Relaxed structures: Mg3RuZn8

One point defect at a time was put into Mg3RuZn8: Mg vacancy (next to 4 Mg and 12 Zn); Zn vacancy (site 1 of 4). The perfect cell has 36 atoms. Its lattice was held, and the atoms relaxed.

A neutral Mg vacancy (next to 4 Mg and 12 Zn) in Mg3RuZn8 (P3m1), 36-atom cell, relaxed in r2SCAN:
{"group": "P31m", "cell": {"a": 8.753, "c": 8.112}, "sites": [["Mg", "1a", 0, 0, 0.0079], ["Mg", "2b", "1/3", "2/3", 0.0008], ["Mg", "2b", "1/3", "2/3", 0.392], ["Mg", "3c", 0, 0.3226, 0.5337], ["Ru", "3c", 0, 0.3334, 0.9014], ["Zn", "3c", 0, 0.4933, 0.1928], ["Zn", "3c", 0, 0.6659, 0.4452], ["Zn", "3c", 0, 0.6681, 0.9494], ["Zn", "3c", 0, 0.8383, 0.7089], ["Zn", "6d", 0.1611, 0.3319, 0.1963], ["Zn", "6d", 0.1688, 0.665, 0.7069]]}

A neutral Mg vacancy (next to 4 Mg and 12 Zn) in Mg3RuZn8 (P3m1), 36-atom cell, relaxed in PBEsol:
{"group": "P31m", "cell": {"a": 8.726, "c": 8.074}, "sites": [["Mg", "1a", 0, 0, 0.9906], ["Mg", "2b", "1/3", "2/3", 0.6083], ["Mg", "2b", "1/3", "2/3", 0.999], ["Mg", "3c", 0, 0.6787, 0.4672], ["Ru", "3c", 0, 0.6667, 0.0992], ["Zn", "3c", 0, 0.1618, 0.2904], ["Zn", "3c", 0, 0.3323, 0.0505], ["Zn", "3c", 0, 0.334, 0.5544], ["Zn", "3c", 0, 0.5067, 0.8071], ["Zn", "6d", 0.161, 0.8292, 0.8039], ["Zn", "6d", 0.1686, 0.5043, 0.293]]}

A neutral Mg vacancy (next to 4 Mg and 12 Zn) in Mg3RuZn8 (P3m1), 36-atom cell, relaxed in r2SCAN+SOC:
{"group": "P31m", "cell": {"a": 8.751, "c": 8.114}, "sites": [["Mg", "1a", 0, 0, 0.0077], ["Mg", "2b", "1/3", "2/3", 0.0007], ["Mg", "2b", "1/3", "2/3", 0.392], ["Mg", "3c", 0, 0.3226, 0.5337], ["Ru", "3c", 0, 0.3335, 0.9016], ["Zn", "3c", 0, 0.4933, 0.1929], ["Zn", "3c", 0, 0.666, 0.4452], ["Zn", "3c", 0, 0.6682, 0.9494], ["Zn", "3c", 0, 0.8383, 0.7088], ["Zn", "6d", 0.1611, 0.332, 0.1963], ["Zn", "6d", 0.1689, 0.6651, 0.7069]]}

A neutral Zn vacancy (site 1 of 4) in Mg3RuZn8 (P3m1), 36-atom cell, relaxed in r2SCAN (doubtful: the result may have an error that comes from the set-up or the analysis):
{"group": "P31m", "cell": {"a": 8.753, "c": 8.112}, "sites": [["Mg", "3c", 0, 0.3309, 0.0012], ["Mg", "3c", 0, 0.3322, 0.3902], ["Mg", "3c", 0, 0.6654, 0.5394], ["Ru", "3c", 0, 0.6626, 0.8967], ["Zn", "1a", 0, 0, 0.951], ["Zn", "2b", "1/3", "2/3", 0.4445], ["Zn", "2b", "1/3", "2/3", 0.9497], ["Zn", "3c", 0, 0.1654, 0.7029], ["Zn", "3c", 0, 0.8335, 0.2037], ["Zn", "6d", 0.1616, 0.6719, 0.1938], ["Zn", "6d", 0.1639, 0.4934, 0.7079]]}

A neutral Zn vacancy (site 1 of 4) in Mg3RuZn8 (P3m1), 36-atom cell, relaxed in PBEsol (doubtful: the result may have an error that comes from the set-up or the analysis):
{"group": "P31m", "cell": {"a": 8.726, "c": 8.074}, "sites": [["Mg", "3c", 0, 0.3341, 0.4614], ["Mg", "3c", 0, 0.6681, 0.6099], ["Mg", "3c", 0, 0.6694, 0.9987], ["Ru", "3c", 0, 0.3372, 0.1035], ["Zn", "1a", 0, 0, 0.0484], ["Zn", "2b", "1/3", "2/3", 0.0505], ["Zn", "2b", "1/3", "2/3", 0.5554], ["Zn", "3c", 0, 0.1664, 0.7949], ["Zn", "3c", 0, 0.8346, 0.297], ["Zn", "6d", 0.1616, 0.4898, 0.8066], ["Zn", "6d", 0.1638, 0.6703, 0.2921]]}

A neutral Zn vacancy (site 1 of 4) in Mg3RuZn8 (P3m1), 36-atom cell, relaxed in r2SCAN+SOC (doubtful: the result may have an error that comes from the set-up or the analysis):
{"group": "P31m", "cell": {"a": 8.751, "c": 8.114}, "sites": [["Mg", "3c", 0, 0.331, 0.0011], ["Mg", "3c", 0, 0.3321, 0.3903], ["Mg", "3c", 0, 0.6654, 0.5395], ["Ru", "3c", 0, 0.6627, 0.8971], ["Zn", "1a", 0, 0, 0.9508], ["Zn", "2b", "1/3", "2/3", 0.4445], ["Zn", "2b", "1/3", "2/3", 0.9496], ["Zn", "3c", 0, 0.1654, 0.7029], ["Zn", "3c", 0, 0.8335, 0.2032], ["Zn", "6d", 0.1617, 0.6718, 0.1938], ["Zn", "6d", 0.164, 0.4934, 0.7079]]}
